Computed properties of TlGa3AlN5 (R3m)

This crystal was modelled from InGa3AlP5 (R3m; itself made from GaP by substitution) by replacing In by Tl, then replacing P by N.

VASP relaxed the cell in r2SCAN, with PBE PAW potentials (N, Al, Ga_d, Tl_d), a 520 eV cutoff, Gaussian smearing of 0.02 eV. That geometry also served for the hybrid HSE06 (VASP). A copy was also relaxed with PBEsol (VASP).

Computing times, on virtual CPUs of a shared Intel Xeon server
Method | k-points | One run
r2SCAN (VASP) | 9×9×9 | 5.1 min on 2 CPUs
PBEsol (VASP) | 9×9×9 | 2 min on 2 CPUs
SCAN (VASP) | 9×9×9 | 15 min on 2 CPUs
HSE06 (VASP) | 5×5×5 | 16 min on 16 CPUs
One run is the wall time to compute the 10-atom cell from scratch, at fixed geometry with those k-points, plus any analysis of its bands, orbitals and charges, which differs between methods.

Spin-orbit coupling is left out of the properties listed below, though the crystal holds Tl.

data_TlGa3AlN5
_symmetry_space_group_name_H-M 'R3m'
_symmetry_Int_Tables_number 160
_cell_length_a 3.242
_cell_length_b 3.242
_cell_length_c 40.523
_cell_angle_alpha 90
_cell_angle_beta 90
_cell_angle_gamma 120
loop_
_atom_site_label
_atom_site_fract_x
_atom_site_fract_y
_atom_site_fract_z
Al1 0 0 0.0014
N1 0 0 0.9551
N2 0 0 0.5585
N3 0 0 0.1431
N4 0 0 0.7466
N5 0 0 0.349
Ga1 0 0 0.6057
Ga2 0 0 0.7947
Ga3 0 0 0.3973
Tl1 0 0 0.1987

Al has 4 N at 1.88 to 1.96 Å; Tl has 4 N at 2.16 to 2.25 Å; Ga has 4 N at 1.91 to 1.98 Å.

Property | Method and value
Band gap (eV) | r2SCAN gives 0.09, HSE06 gives 0.79, PBEsol gives 0.00
Formation energy (eV/atom) | r2SCAN gives −0.470, PBEsol gives −0.421
Volume per atom (Å³) | r2SCAN gives 12.30, PBEsol gives 12.24

The r2SCAN gap is so narrow that the bands may be crossed or inverted.

At 0 K, the machine-learned potential PET-MAD-S 1.6+D3(BJ) finds no imaginary vibration in a supercell of 40 atoms.